Relaxed structures: HfTi4C5

One point defect at a time was put into HfTi4C5: C vacancy (next to 2 Hf and 4 Ti); Ti vacancy (site 1 of 2); Ti vacancy (site 2 of 2). The perfect cell has 30 atoms. Its lattice was held, and the atoms relaxed.

HfTi4C5 (C2/m), relaxed in PBEsol:
{"group": "C2/m", "cell": {"a": 10.222, "b": 3.089, "c": 7.556, "beta": 119.46}, "sites": [["C", "2d", 0, 0.5, 0.5], ["C", "4i", 0.1039, 0, 0.8949], ["C", "4i", 0.2041, 0.5, 0.3076], ["Hf", "2b", 0, 0.5, 0], ["Ti", "4i", 0.1003, 0, 0.4028], ["Ti", "4i", 0.1984, 0.5, 0.7956]]}

A neutral C vacancy (next to 2 Hf and 4 Ti) in HfTi4C5 (C2/m), 30-atom cell, relaxed in r2SCAN:
29
Lattice="5.1532 -4.6689 -0.0004 5.1532 4.6689 -0.0004 -3.7483 0 6.6312" pbc="T T T"
Hf 5.124 -3.13 0.034
Hf 5.124 0.017 0.034
C 3.697 -1.556 0.677
C 8.853 0.014 0.687
C 3.7 1.542 0.688
Ti 2.328 0.022 1.328
Ti 7.482 1.535 1.327
Ti 7.531 -1.556 1.485
C 0.955 -1.556 2.047
C 6.111 -0.008 2.025
C 0.957 1.565 2.025
Ti 4.674 -1.556 2.684
Ti -0.471 0.002 2.666
Ti 4.682 1.554 2.666
C 3.272 -3.104 3.342
C 3.272 -0.009 3.342
C 3.266 3.113 3.303
Ti 1.832 -1.556 3.849
Ti 7.054 0.024 3.976
Ti 1.901 1.532 3.976
C 5.571 -1.556 4.615
C 0.447 0.007 4.598
C 5.6 1.549 4.598
Ti 4.27 0.073 5.224
Ti -0.883 1.484 5.225
Ti -0.927 -1.556 5.3
C -2.289 0.018 5.936
C 2.865 1.538 5.936
Hf 1.378 3.113 6.614

A neutral C vacancy (next to 2 Hf and 4 Ti) in HfTi4C5 (C2/m), 30-atom cell, relaxed in PBEsol:
29
Lattice="5.1111 -4.6333 0.0007 5.1111 4.6333 0.0007 -3.7163 0 6.5784" pbc="T T T"
Hf 5.087 -3.102 0.03
Hf 5.087 0.013 0.03
C 3.662 -1.544 0.677
C 8.776 0.013 0.683
C 3.665 1.531 0.682
Ti 2.306 0.02 1.321
Ti 7.417 1.525 1.322
Ti 7.467 -1.544 1.47
C 0.946 -1.544 2.03
C 6.059 -0.007 2.014
C 0.948 1.552 2.014
Ti -0.469 0.002 2.643
Ti 4.642 1.543 2.643
Ti 4.633 -1.544 2.659
C 3.246 -3.081 3.313
C 3.246 -0.008 3.313
C 3.243 3.089 3.281
Ti 1.819 -1.544 3.827
Ti 6.997 0.022 3.948
Ti 1.886 1.523 3.948
C 5.531 -1.544 4.575
C 0.446 0.007 4.561
C 5.558 1.538 4.562
Ti 4.236 0.066 5.189
Ti -0.875 1.478 5.188
Ti -0.914 -1.544 5.254
C -2.264 0.017 5.888
C 2.847 1.527 5.889
Hf 1.371 3.089 6.564

A neutral Ti vacancy (site 1 of 2) in HfTi4C5 (C2/m), 30-atom cell, relaxed in r2SCAN:
29
Lattice="5.1532 -4.6689 -0.0004 5.1532 4.6689 -0.0004 -3.7483 0 6.6312" pbc="T T T"
C 3.7 -1.553 0.695
C 8.854 -0.004 0.694
C 3.691 1.556 0.701
Ti 7.506 -1.566 1.396
Ti 2.353 0.01 1.396
Ti 7.503 1.556 1.372
C 0.967 -1.538 2.047
C 6.121 -0.019 2.046
C 0.923 1.556 1.976
Ti 4.716 -1.577 2.67
Ti -0.437 0.021 2.67
Ti 4.64 1.556 2.691
C 3.303 -3.113 3.321
C 3.326 -0.049 3.292
C 3.326 3.162 3.292
Ti 1.878 -1.521 3.951
Ti 7.032 -0.035 3.951
C 5.54 -1.503 4.613
C 0.387 -0.054 4.614
C 5.577 1.556 4.59
Ti -0.922 1.556 5.246
Ti -0.971 -1.575 5.275
Ti 4.182 0.019 5.275
C 2.845 -1.543 5.909
C -2.309 -0.013 5.909
C 2.925 1.556 6.052
Hf 1.409 -3.113 6.601
Hf 1.402 0.01 6.599
Hf 1.402 3.103 6.599

A neutral Ti vacancy (site 1 of 2) in HfTi4C5 (C2/m), 30-atom cell, relaxed in PBEsol:
29
Lattice="5.1111 -4.6333 0.0007 5.1111 4.6333 0.0007 -3.7163 0 6.5784" pbc="T T T"
C 3.666 -1.54 0.691
C 8.777 -0.005 0.692
C 3.656 1.544 0.694
Ti 7.439 -1.552 1.379
Ti 2.328 0.008 1.379
Ti 7.437 1.544 1.365
C 0.954 -1.531 2.029
C 6.065 -0.013 2.03
C 0.918 1.544 1.983
Ti 4.667 -1.559 2.646
Ti -0.444 0.015 2.645
Ti 4.606 1.544 2.663
C 3.27 -3.089 3.293
C 3.291 -0.041 3.273
C 3.291 3.13 3.273
Ti 1.866 -1.517 3.925
Ti 6.977 -0.028 3.925
C 5.507 -1.498 4.57
C 0.395 -0.047 4.569
C 5.54 1.544 4.555
Ti -0.951 -1.561 5.234
Ti 4.16 0.016 5.234
Ti -0.912 1.544 5.21
C 2.833 -1.534 5.868
C -2.278 -0.01 5.868
C 2.905 1.544 5.985
Hf 1.394 0.01 6.549
Hf 1.394 3.079 6.549
Hf 1.4 -3.089 6.556

A neutral Ti vacancy (site 2 of 2) in HfTi4C5 (C2/m), 30-atom cell, relaxed in r2SCAN:
29
Lattice="5.1532 -4.6689 -0.0004 5.1532 4.6689 -0.0004 -3.7483 0 6.6312" pbc="T T T"
Hf 5.209 -3.136 0.005
Hf 5.11 0 0.02
Hf 5.209 3.136 0.005
C 3.722 -1.619 0.659
C 8.878 0 0.71
C 3.722 1.619 0.659
Ti 7.502 -1.582 1.352
Ti 7.502 1.582 1.352
C 6.067 0 2.033
C 0.895 -1.614 2.081
C 0.895 1.614 2.081
Ti 4.64 -1.535 2.675
Ti -0.44 0 2.658
Ti 4.64 1.535 2.675
C 3.261 -3.094 3.295
C 3.261 3.094 3.295
C 3.309 0 3.411
Ti 1.873 -1.545 3.928
Ti 7.036 0 3.928
Ti 1.873 1.545 3.928
C 5.608 -1.556 4.6
C 0.457 0 4.591
C 5.608 1.556 4.6
Ti -0.926 -1.567 5.293
Ti 4.221 0 5.308
Ti -0.926 1.567 5.293
C -2.317 0 5.8
C 2.882 -1.56 5.961
C 2.882 1.56 5.961

A neutral Ti vacancy (site 2 of 2) in HfTi4C5 (C2/m), 30-atom cell, relaxed in PBEsol:
29
Lattice="5.1111 -4.6333 0.0007 5.1111 4.6333 0.0007 -3.7163 0 6.5784" pbc="T T T"
Hf 5.161 -3.11 0.007
Hf 5.071 0 0.018
Hf 5.161 3.11 0.007
C 3.677 -1.598 0.663
C 8.796 0 0.703
C 3.677 1.598 0.663
Ti 7.434 -1.562 1.344
Ti 7.434 1.562 1.344
C 6.023 0 2.021
C 0.897 -1.596 2.061
C 0.897 1.596 2.061
Ti -0.443 0 2.638
Ti 4.605 -1.527 2.652
Ti 4.605 1.527 2.652
C 3.239 -3.075 3.273
C 3.239 3.075 3.273
C 3.279 0 3.365
Ti 1.863 -1.535 3.908
Ti 6.98 0 3.903
Ti 1.863 1.535 3.908
C 5.565 -1.544 4.563
C 0.455 0 4.553
C 5.565 1.544 4.563
Ti -0.915 -1.555 5.245
Ti -0.915 1.555 5.245
Ti 4.192 0 5.264
C -2.287 0 5.771
C 2.86 -1.545 5.908
C 2.86 1.545 5.908
